Relaxed structures: Tl3AsS3

Biaxial strain was applied to Tl3AsS3 in the (11-20) plane. Positive strain is tensile. The atoms and the rest of the lattice relaxed, so that the only stress is the imposed one.

Tl3AsS3 (R3m), -2% biaxial strain in the (11-20) plane, relaxed in PBEsol (VASP):
{"group": "Cm", "cell": {"a": 7.023, "b": 9.738, "c": 5.81, "beta": 116.46}, "sites": [["As", "2a", 0.45, 0, 0.4547], ["S", "2a", 0.4562, 0, 0.0684], ["S", "4b", 0.2343, 0.1802, 0.4215], ["Tl", "2a", 0.0105, 0, 0.6322], ["Tl", "4b", 0.2949, 0.3028, 0.9883]]}

Tl3AsS3 (R3m), -1% biaxial strain in the (11-20) plane, relaxed in PBEsol (VASP):
{"group": "Cm", "cell": {"a": 7.095, "b": 9.535, "c": 5.869, "beta": 116.46}, "sites": [["As", "2a", 0.4497, 0, 0.4503], ["S", "2a", 0.4326, 0, 0.0555], ["S", "4b", 0.2416, 0.1853, 0.4296], ["Tl", "2a", 0.4994, 0.5, 0.616], ["Tl", "4b", 0.305, 0.3063, 0.997]]}

Tl3AsS3 (R3m), +1% biaxial strain in the (11-20) plane, relaxed in PBEsol (VASP):
{"group": "Cm", "cell": {"a": 7.238, "b": 9.371, "c": 5.988, "beta": 116.46}, "sites": [["As", "2a", 0.4455, 0, 0.4448], ["S", "2a", 0.4246, 0, 0.0545], ["S", "4b", 0.2415, 0.188, 0.4269], ["Tl", "2a", 0.0013, 0, 0.6143], ["Tl", "4b", 0.3103, 0.3083, 0.0038]]}

Tl3AsS3 (R3m), +2% biaxial strain in the (11-20) plane, relaxed in PBEsol (VASP):
{"group": "Cm", "cell": {"a": 7.31, "b": 9.308, "c": 6.047, "beta": 116.46}, "sites": [["As", "2a", 0.4431, 0, 0.4421], ["S", "2a", 0.422, 0, 0.0548], ["S", "4b", 0.2409, 0.1891, 0.4249], ["Tl", "2a", 0.0031, 0, 0.6142], ["Tl", "4b", 0.3125, 0.3089, 0.0071]]}

Tl3AsS3 (R3m), +2% biaxial strain in the (11-20) plane, other dimensions held, relaxed in PBEsol (VASP):
{"group": "Cm", "cell": {"a": 7.31, "b": 9.446, "c": 6.047, "beta": 116.46}, "sites": [["As", "2a", 0.4422, 0, 0.4414], ["S", "2a", 0.4219, 0, 0.0548], ["S", "4b", 0.2409, 0.187, 0.4249], ["Tl", "2a", 0.0045, 0, 0.6139], ["Tl", "4b", 0.3123, 0.3069, 0.0076]]}
